Relaxed structures: NiBi

A uniaxial stress strained NiBi along [0001]. Positive strain is tensile. The atoms and the rest of the lattice relaxed, so that the only stress is the imposed one.

NiBi (P63/mmc), relaxed in r2SCAN (our DFT code):
{"group": "P6_3/mmc", "cell": {"a": 4.122, "c": 5.232}, "sites": [["Bi", "2c", "1/3", "2/3", 0.25], ["Ni", "2a", 0, 0, 0]]}

NiBi (P63/mmc), relaxed in optB88-vdW (VASP):
{"group": "P6_3/mmc", "cell": {"a": 4.176, "c": 5.272}, "sites": [["Bi", "2c", "1/3", "2/3", 0.25], ["Ni", "2a", 0, 0, 0]]}

NiBi (P63/mmc), relaxed in r2SCAN+SOC (our DFT code):
{"group": "P6_3/mmc", "cell": {"a": 4.119, "c": 5.248}, "sites": [["Bi", "2c", "1/3", "2/3", 0.25], ["Ni", "2a", 0, 0, 0]]}

NiBi (P63/mmc), relaxed in LDA (CP2K):
{"group": "P6_3/mmc", "cell": {"a": 4.105, "c": 5.053}, "sites": [["Bi", "2c", "1/3", "2/3", 0.25], ["Ni", "2a", 0, 0, 0]]}

NiBi (P63/mmc), -2% uniaxial strain along [0001], relaxed in r2SCAN (our DFT code):
{"group": "P6_3/mmc", "cell": {"a": 4.153, "c": 5.127}, "sites": [["Bi", "2c", "1/3", "2/3", 0.25], ["Ni", "2a", 0, 0, 0]]}

NiBi (P63/mmc), -2% uniaxial strain along [0001], relaxed in PBEsol (our DFT code):
{"group": "P6_3/mmc", "cell": {"a": 4.142, "c": 5.052}, "sites": [["Bi", "2c", "1/3", "2/3", 0.25], ["Ni", "2a", 0, 0, 0]]}

NiBi (P63/mmc), -2% uniaxial strain along [0001], relaxed in optB88-vdW (VASP):
{"group": "P6_3/mmc", "cell": {"a": 4.207, "c": 5.166}, "sites": [["Bi", "2c", "1/3", "2/3", 0.25], ["Ni", "2a", 0, 0, 0]]}

NiBi (P63/mmc), -2% uniaxial strain along [0001], relaxed in r2SCAN+SOC (our DFT code):
{"group": "P6_3/mmc", "cell": {"a": 4.15, "c": 5.142}, "sites": [["Bi", "2c", "1/3", "2/3", 0.25], ["Ni", "2a", 0, 0, 0]]}

NiBi (P63/mmc), -2% uniaxial strain along [0001], relaxed in LDA (CP2K):
{"group": "P6_3/mmc", "cell": {"a": 4.135, "c": 4.951}, "sites": [["Bi", "2c", "1/3", "2/3", 0.25], ["Ni", "2a", 0, 0, 0]]}

NiBi (P63/mmc), -1% uniaxial strain along [0001], relaxed in r2SCAN (our DFT code):
{"group": "P6_3/mmc", "cell": {"a": 4.138, "c": 5.179}, "sites": [["Bi", "2c", "1/3", "2/3", 0.25], ["Ni", "2a", 0, 0, 0]]}

NiBi (P63/mmc), -1% uniaxial strain along [0001], relaxed in PBEsol (our DFT code):
{"group": "P6_3/mmc", "cell": {"a": 4.127, "c": 5.103}, "sites": [["Bi", "2c", "1/3", "2/3", 0.25], ["Ni", "2a", 0, 0, 0]]}

NiBi (P63/mmc), -1% uniaxial strain along [0001], relaxed in optB88-vdW (VASP):
{"group": "P6_3/mmc", "cell": {"a": 4.191, "c": 5.219}, "sites": [["Bi", "2c", "1/3", "2/3", 0.25], ["Ni", "2a", 0, 0, 0]]}

NiBi (P63/mmc), -1% uniaxial strain along [0001], relaxed in r2SCAN+SOC (our DFT code):
{"group": "P6_3/mmc", "cell": {"a": 4.135, "c": 5.195}, "sites": [["Bi", "2c", "1/3", "2/3", 0.25], ["Ni", "2a", 0, 0, 0]]}

NiBi (P63/mmc), -1% uniaxial strain along [0001], relaxed in LDA (CP2K):
{"group": "P6_3/mmc", "cell": {"a": 4.12, "c": 5.002}, "sites": [["Bi", "2c", "1/3", "2/3", 0.25], ["Ni", "2a", 0, 0, 0]]}

NiBi (P63/mmc), +1% uniaxial strain along [0001], relaxed in r2SCAN (our DFT code):
{"group": "P6_3/mmc", "cell": {"a": 4.107, "c": 5.284}, "sites": [["Bi", "2c", "1/3", "2/3", 0.25], ["Ni", "2a", 0, 0, 0]]}

NiBi (P63/mmc), +1% uniaxial strain along [0001], relaxed in PBEsol (our DFT code):
{"group": "P6_3/mmc", "cell": {"a": 4.097, "c": 5.206}, "sites": [["Bi", "2c", "1/3", "2/3", 0.25], ["Ni", "2a", 0, 0, 0]]}

NiBi (P63/mmc), +1% uniaxial strain along [0001], relaxed in optB88-vdW (VASP):
{"group": "P6_3/mmc", "cell": {"a": 4.16, "c": 5.325}, "sites": [["Bi", "2c", "1/3", "2/3", 0.25], ["Ni", "2a", 0, 0, 0]]}

NiBi (P63/mmc), +1% uniaxial strain along [0001], relaxed in r2SCAN+SOC (our DFT code):
{"group": "P6_3/mmc", "cell": {"a": 4.104, "c": 5.3}, "sites": [["Bi", "2c", "1/3", "2/3", 0.25], ["Ni", "2a", 0, 0, 0]]}

NiBi (P63/mmc), +1% uniaxial strain along [0001], relaxed in LDA (CP2K):
{"group": "P6_3/mmc", "cell": {"a": 4.09, "c": 5.103}, "sites": [["Bi", "2c", "1/3", "2/3", 0.25], ["Ni", "2a", 0, 0, 0]]}

NiBi (P63/mmc), +2% uniaxial strain along [0001], relaxed in r2SCAN (our DFT code):
{"group": "P6_3/mmc", "cell": {"a": 4.092, "c": 5.336}, "sites": [["Bi", "2c", "1/3", "2/3", 0.25], ["Ni", "2a", 0, 0, 0]]}

NiBi (P63/mmc), +2% uniaxial strain along [0001], relaxed in PBEsol (our DFT code):
{"group": "P6_3/mmc", "cell": {"a": 4.082, "c": 5.258}, "sites": [["Bi", "2c", "1/3", "2/3", 0.25], ["Ni", "2a", 0, 0, 0]]}

NiBi (P63/mmc), +2% uniaxial strain along [0001], relaxed in optB88-vdW (VASP):
{"group": "P6_3/mmc", "cell": {"a": 4.144, "c": 5.377}, "sites": [["Bi", "2c", "1/3", "2/3", 0.25], ["Ni", "2a", 0, 0, 0]]}

NiBi (P63/mmc), +2% uniaxial strain along [0001], relaxed in r2SCAN+SOC (our DFT code):
{"group": "P6_3/mmc", "cell": {"a": 4.089, "c": 5.352}, "sites": [["Bi", "2c", "1/3", "2/3", 0.25], ["Ni", "2a", 0, 0, 0]]}

NiBi (P63/mmc), +2% uniaxial strain along [0001], relaxed in LDA (CP2K):
{"group": "P6_3/mmc", "cell": {"a": 4.075, "c": 5.154}, "sites": [["Bi", "2c", "1/3", "2/3", 0.25], ["Ni", "2a", 0, 0, 0]]}

NiBi (P63/mmc), +2% uniaxial strain along [0001], other dimensions held, relaxed in r2SCAN (our DFT code):
{"group": "P6_3/mmc", "cell": {"a": 4.122, "c": 5.336}, "sites": [["Bi", "2c", "1/3", "2/3", 0.25], ["Ni", "2a", 0, 0, 0]]}

NiBi (P63/mmc), +2% uniaxial strain along [0001], other dimensions held, relaxed in PBEsol (our DFT code):
{"group": "P6_3/mmc", "cell": {"a": 4.112, "c": 5.258}, "sites": [["Bi", "2c", "1/3", "2/3", 0.25], ["Ni", "2a", 0, 0, 0]]}

NiBi (P63/mmc), +2% uniaxial strain along [0001], other dimensions held, relaxed in optB88-vdW (VASP):
{"group": "P6_3/mmc", "cell": {"a": 4.175, "c": 5.377}, "sites": [["Bi", "2c", "1/3", "2/3", 0.25], ["Ni", "2a", 0, 0, 0]]}

NiBi (P63/mmc), +2% uniaxial strain along [0001], other dimensions held, relaxed in r2SCAN+SOC (our DFT code):
{"group": "P6_3/mmc", "cell": {"a": 4.119, "c": 5.352}, "sites": [["Bi", "2c", "1/3", "2/3", 0.25], ["Ni", "2a", 0, 0, 0]]}

NiBi (P63/mmc), +2% uniaxial strain along [0001], other dimensions held, relaxed in LDA (CP2K):
{"group": "P6_3/mmc", "cell": {"a": 4.105, "c": 5.154}, "sites": [["Bi", "2c", "1/3", "2/3", 0.25], ["Ni", "2a", 0, 0, 0]]}
